Relaxed structures: WMoTe4

In WMoTe4, one Te atom in 16 (site 4 of 8) was replaced by Sb or Bi. All runs used one cell of 24 atoms, in which the atoms and the lattice relaxed.

Sb substituting for Te (site 4 of 8) in WMoTe4 (Pm), 1 in 16, relaxed in PBE+D3(BJ) (GPAW):
24
Lattice="0 -6.939 0 6.3038 -3.4695 -0.0386 -0.0754 3.4695 13.1871" pbc="T T T"
W 0.265 -6.939 0.176
W 0.267 -3.469 0.174
Te 4.077 -6.939 1.453
Te 4.082 -3.469 1.463
Te 0.911 -5.204 2.155
Te 0.911 -1.735 2.155
Te 4.387 -5.205 4.64
Te 4.387 -1.734 4.64
Te 1.27 -3.469 5.313
Te 1.271 0 5.306
Mo 3.741 -6.939 6.6
Mo 3.744 -3.469 6.596
Mo 6.025 -5.195 6.795
Mo 6.025 -1.744 6.795
Te 2.193 -5.212 8.114
Te 2.193 -1.727 8.114
Te 5.354 -6.939 8.745
Te 5.353 -3.469 8.757
Sb 1.799 0 11.097
Te 1.803 -3.469 11.169
Te 4.903 -5.204 11.824
Te 4.903 -1.735 11.824
W 2.431 -1.719 13.132
W 2.431 1.719 13.132

Bi substituting for Te (site 4 of 8) in WMoTe4 (Pm), 1 in 16, relaxed in PBE+D3(BJ) (GPAW):
24
Lattice="0 -6.9402 0 6.3006 -3.4701 -0.0207 -0.0377 3.4701 13.2961" pbc="T T T"
W 0.278 -6.94 0.209
W 0.287 -3.47 0.217
Te 4.083 -6.94 1.502
Te 4.085 -3.47 1.502
Te 0.921 -5.208 2.194
Te 0.921 -1.732 2.194
Te 4.398 -5.208 4.683
Te 4.398 -1.732 4.683
Te 1.278 -3.47 5.345
Te 1.278 0 5.346
Mo 3.745 -6.94 6.645
Mo 3.751 -3.47 6.635
Mo 6.025 -5.202 6.847
Mo 6.025 -1.738 6.847
Te 2.194 -5.203 8.146
Te 2.194 -1.737 8.146
Te 5.352 -6.94 8.805
Te 5.344 -3.47 8.807
Bi 1.855 0 11.129
Te 1.849 -3.47 11.307
Te 4.96 -5.2 11.977
Te 4.96 -1.74 11.977
W 2.484 -1.73 13.286
W 2.484 1.73 13.286
